Relaxed structures: SnPtS2Se2

Sheets with different numbers of (100) layers were taken from layered SnPtS2Se2, stacked as in the bulk. Indices refer to the conventional cell of the ordered crystal (Pm). Each sheet stands free in vacuum, and its atoms and in-plane lattice relaxed.

A sheet of SnPtS2Se2 (Pm), 1 layer, relaxed in PBE+D3(BJ) (VASP):
6
Lattice="6.3621 0 0 0 3.6853 0 0 0 15.9136" pbc="T T F"
Se 5.18 1.843 6.486
Se 2.24 0 6.592
Pt 3.181 1.843 8.005
Sn 6.356 0 8.074
S 4.095 0 9.297
S 1.215 1.843 9.422

A sheet of SnPtS2Se2 (Pm), 2 layers, relaxed in PBE+D3(BJ) (VASP):
12
Lattice="6.3794 0 0 0 3.7023 0 0 0 21.2914" pbc="T T F"
Se 5.182 1.851 6.48
Se 2.245 0 6.593
Sn 6.368 0 8.05
Pt 3.191 1.851 8.006
S 4.111 0 9.278
S 1.204 1.851 9.408
Se 5.264 1.851 11.875
Se 2.292 0 11.996
Pt 3.242 1.851 13.38
Sn 0.05 0 13.475
S 4.165 0 14.673
S 1.285 1.851 14.804

A sheet of SnPtS2Se2 (Pm), 3 layers, relaxed in PBE+D3(BJ) (VASP):
18
Lattice="6.3862 0 0 0 3.7079 0 0 0 26.6693" pbc="T T F"
Se 5.172 1.854 6.478
Se 2.234 0 6.592
Sn 6.361 0 8.046
Pt 3.179 1.854 8.003
S 4.101 0 9.272
S 1.19 1.854 9.404
Se 5.255 1.854 11.864
Se 2.29 0 11.993
Sn 0.043 0 13.448
Pt 3.244 1.854 13.38
S 4.173 0 14.653
S 1.269 1.854 14.792
Se 5.34 1.854 17.261
Se 2.366 0 17.382
Pt 3.316 1.854 18.764
Sn 0.12 0 18.857
S 4.239 0 20.054
S 1.356 1.854 20.186
